Relaxed structures: GaS

Biaxial strain was applied to GaS in the (10-10) plane. Positive strain is tensile. The atoms and the rest of the lattice relaxed, so that the only stress is the imposed one.

GaS (R-3m), -2% biaxial strain in the (10-10) plane, relaxed in HSE06+D3 (VASP):
{"group": "C2/m", "cell": {"a": 6.259, "b": 3.52, "c": 8.021, "beta": 105.05}, "sites": [["Ga", "4i", 0.0547, 0, 0.1576], ["S", "4i", 0.2303, 0, 0.7044]]}

GaS (R-3m), -2% biaxial strain in the (10-10) plane, relaxed in rev-vdW-DF2 (VASP):
{"group": "C2/m", "cell": {"a": 6.302, "b": 3.539, "c": 7.864, "beta": 105.42}, "sites": [["Ga", "4i", 0.0556, 0, 0.1607], ["S", "4i", 0.2274, 0, 0.6954]]}

GaS (R-3m), -2% biaxial strain in the (10-10) plane, relaxed in r2SCAN+D3(BJ) (VASP):
{"group": "C2/m", "cell": {"a": 6.258, "b": 3.514, "c": 7.846, "beta": 105.34}, "sites": [["Ga", "4i", 0.0554, 0, 0.1599], ["S", "4i", 0.2283, 0, 0.6988]]}

GaS (R-3m), -1% biaxial strain in the (10-10) plane, relaxed in HSE06+D3 (VASP):
{"group": "C2/m", "cell": {"a": 6.231, "b": 3.556, "c": 8.094, "beta": 104.82}, "sites": [["Ga", "4i", 0.0531, 0, 0.1563], ["S", "4i", 0.2339, 0, 0.7074]]}

GaS (R-3m), -1% biaxial strain in the (10-10) plane, relaxed in rev-vdW-DF2 (VASP):
{"group": "C2/m", "cell": {"a": 6.278, "b": 3.575, "c": 7.938, "beta": 105.27}, "sites": [["Ga", "4i", 0.0542, 0, 0.1594], ["S", "4i", 0.2305, 0, 0.6984]]}

GaS (R-3m), -1% biaxial strain in the (10-10) plane, relaxed in r2SCAN+D3(BJ) (VASP):
{"group": "C2/m", "cell": {"a": 6.233, "b": 3.55, "c": 7.92, "beta": 105.16}, "sites": [["Ga", "4i", 0.0536, 0, 0.1585], ["S", "4i", 0.232, 0, 0.7018]]}

GaS (R-3m), +1% biaxial strain in the (10-10) plane, relaxed in HSE06+D3 (VASP):
{"group": "C2/m", "cell": {"a": 6.185, "b": 3.628, "c": 8.245, "beta": 104.48}, "sites": [["Ga", "4i", 0.0496, 0, 0.1536], ["S", "4i", 0.2409, 0, 0.7137]]}

GaS (R-3m), +1% biaxial strain in the (10-10) plane, relaxed in rev-vdW-DF2 (VASP):
{"group": "C2/m", "cell": {"a": 6.233, "b": 3.647, "c": 8.086, "beta": 104.94}, "sites": [["Ga", "4i", 0.0513, 0, 0.1569], ["S", "4i", 0.2369, 0, 0.7044]]}

GaS (R-3m), +1% biaxial strain in the (10-10) plane, relaxed in r2SCAN+D3(BJ) (VASP):
{"group": "C2/m", "cell": {"a": 6.188, "b": 3.622, "c": 8.072, "beta": 104.96}, "sites": [["Ga", "4i", 0.0511, 0, 0.1561], ["S", "4i", 0.2376, 0, 0.7076]]}

GaS (R-3m), +2% biaxial strain in the (10-10) plane, relaxed in HSE06+D3 (VASP):
{"group": "C2/m", "cell": {"a": 6.163, "b": 3.664, "c": 8.319, "beta": 104.27}, "sites": [["Ga", "4i", 0.0475, 0, 0.1522], ["S", "4i", 0.2449, 0, 0.7169]]}

GaS (R-3m), +2% biaxial strain in the (10-10) plane, relaxed in rev-vdW-DF2 (VASP):
{"group": "C2/m", "cell": {"a": 6.211, "b": 3.684, "c": 8.161, "beta": 104.81}, "sites": [["Ga", "4i", 0.0497, 0, 0.1556], ["S", "4i", 0.2402, 0, 0.7075]]}

GaS (R-3m), +2% biaxial strain in the (10-10) plane, relaxed in r2SCAN+D3(BJ) (VASP):
{"group": "C2/m", "cell": {"a": 6.165, "b": 3.658, "c": 8.142, "beta": 104.71}, "sites": [["Ga", "4i", 0.0492, 0, 0.1546], ["S", "4i", 0.2416, 0, 0.7109]]}

GaS (R-3m), +2% biaxial strain in the (10-10) plane, other dimensions held, relaxed in HSE06+D3 (VASP):
{"group": "C2/m", "cell": {"a": 6.221, "b": 3.664, "c": 8.325, "beta": 104.43}, "sites": [["Ga", "4i", 0.0488, 0, 0.1522], ["S", "4i", 0.2429, 0, 0.7178]]}

GaS (R-3m), +2% biaxial strain in the (10-10) plane, other dimensions held, relaxed in rev-vdW-DF2 (VASP):
{"group": "C2/m", "cell": {"a": 6.255, "b": 3.684, "c": 8.161, "beta": 104.8}, "sites": [["Ga", "4i", 0.0501, 0, 0.1556], ["S", "4i", 0.2396, 0, 0.7082]]}

GaS (R-3m), +2% biaxial strain in the (10-10) plane, other dimensions held, relaxed in r2SCAN+D3(BJ) (VASP):
{"group": "C2/m", "cell": {"a": 6.211, "b": 3.658, "c": 8.143, "beta": 104.73}, "sites": [["Ga", "4i", 0.0499, 0, 0.1546], ["S", "4i", 0.2406, 0, 0.7116]]}
